Crystal record: Rb2CrO3 (Cmce)

The starting structure is that of Cs2CoO3 (Cmce), with Co replaced by Cr, and Cs replaced by Rb.

VASP relaxed the atoms and the lattice in PBE+U, with PBE PAW potentials (O, Cr_pv, Rb_sv), a 520 eV cutoff, Gaussian smearing of 0.05 eV, U = 3.7 eV on Cr d and 4×4×2 k-points along the computed cell's own vectors. r2SCAN was run once at that geometry, with no U, from the same starting spins. Its potential for Cr has the 3p shell in the core. The spins are collinear and spin–orbit coupling is left out, so no moment has an orbital part. An atom's moment is the part within a sphere round it, so the atoms' moments needn't add up to the cell's. In a test, such moments on V to Ni lay typically 0.2 to 0.4 μB from measured ordered moments. In a test, a search of spin orders like the one below ended with antiparallel spins for three in four known antiferromagnets, and with parallel ones for seven in eight ferromagnets.

Computing times, on virtual CPUs of a shared Intel Xeon server
Method | k-points | Work | Runs | Total CPU time
PBE+U (VASP) | 4×4×2 | 1 cell of 24 atoms, relaxed | 7 | 5.5 h
r2SCAN (VASP) | 4×4×2 | 1 cell of 24 atoms, fixed geometry | 1 | 1.7 h
A total includes any relaxation, mostly from another method's geometry, and further runs for band edges, spin states, other properties or references, whose cells and meshes can differ.

The PBE+U formation energy is against the pure elements, each relaxed by the same method but with no U on Cr. It includes the fitted corrections of Wang et al. (2021) that the Materials Project uses: −0.687 eV for each O and −1.999 eV for each Cr. In a test on known compounds, such values lay typically 0.05 eV per atom from measured enthalpies, and over 0.18 in one case of ten. It doesn't show whether the crystal is stable against other compounds.

The crystal is orthorhombic (Cmce). Its 24-atom cell in fractional coordinates:
a, b, c = 6.726, 6.726, 13.462 Å; α, β, γ = 90°, 90°, 127.71°
O 0.1689 0.8311 0.0666
O 0.8311 0.1689 0.9334
O 0.3311 0.6689 0.5666
O 0.6689 0.3311 0.4334
O 0.3971 0.6029 0.1379
O 0.6029 0.3971 0.8621
O 0.1029 0.8971 0.6379
O 0.8971 0.1029 0.3621
O 0.976 0.524 0.25
O 0.524 0.976 0.75
O 0.024 0.476 0.75
O 0.476 0.024 0.25
Cr 0.2563 0.7437 0.1701
Cr 0.7437 0.2563 0.8299
Cr 0.2437 0.7563 0.6701
Cr 0.7563 0.2437 0.3299
Rb 0.4404 0.5596 0.3616
Rb 0.5596 0.4404 0.6384
Rb 0.0596 0.9404 0.8616
Rb 0.9404 0.0596 0.1384
Rb 0.6335 0.3665 0.0759
Rb 0.3665 0.6335 0.9241
Rb 0.8665 0.1335 0.5759
Rb 0.1335 0.8665 0.4241

Spin moments in μB, in the same order of atoms:
PBE+U: −0.03 0.03 −0.03 0.03 −0.02 0.02 −0.02 0.02 0.00 0.00 0.00 0.00 1.92 −1.92 1.92 −1.92 0.00 0.00 0.00 0.00 0.00 0.00 0.00 0.00
r2SCAN: 0.00 0.00 0.00 0.00 0.02 −0.02 0.02 −0.02 0.00 0.00 0.00 0.00 1.75 −1.75 1.75 −1.75 0.00 0.00 0.00 0.00 0.00 0.00 0.00 0.00

Property | Method and value
Net spin moment of the 24-atom cell | PBE+U gives 0.00 μB, r2SCAN gives 0.00 μB
Formation energy | PBE+U gives −1.967 eV/atom
Volume | PBE+U gives 20.08 Å³ per atom

In PBE+U the state given has antiparallel spins that cancel, and a gap at the computed k-points. Its spins started with sizes of 4 μB on Cr. The crystal was first relaxed from a start with parallel spins, and two other patterns of signs were then tried at that geometry. The lower lay 29 meV per atom of Cr below the first state, so it was relaxed in its turn and is the one given. The first had parallel spins, with a net moment of 8.00 μB for this cell. An order that wasn't tried may lie lower. The relaxation kept the symmetry of the atoms and their starting spins. Any distortions of under 0.02 Å were then averaged out.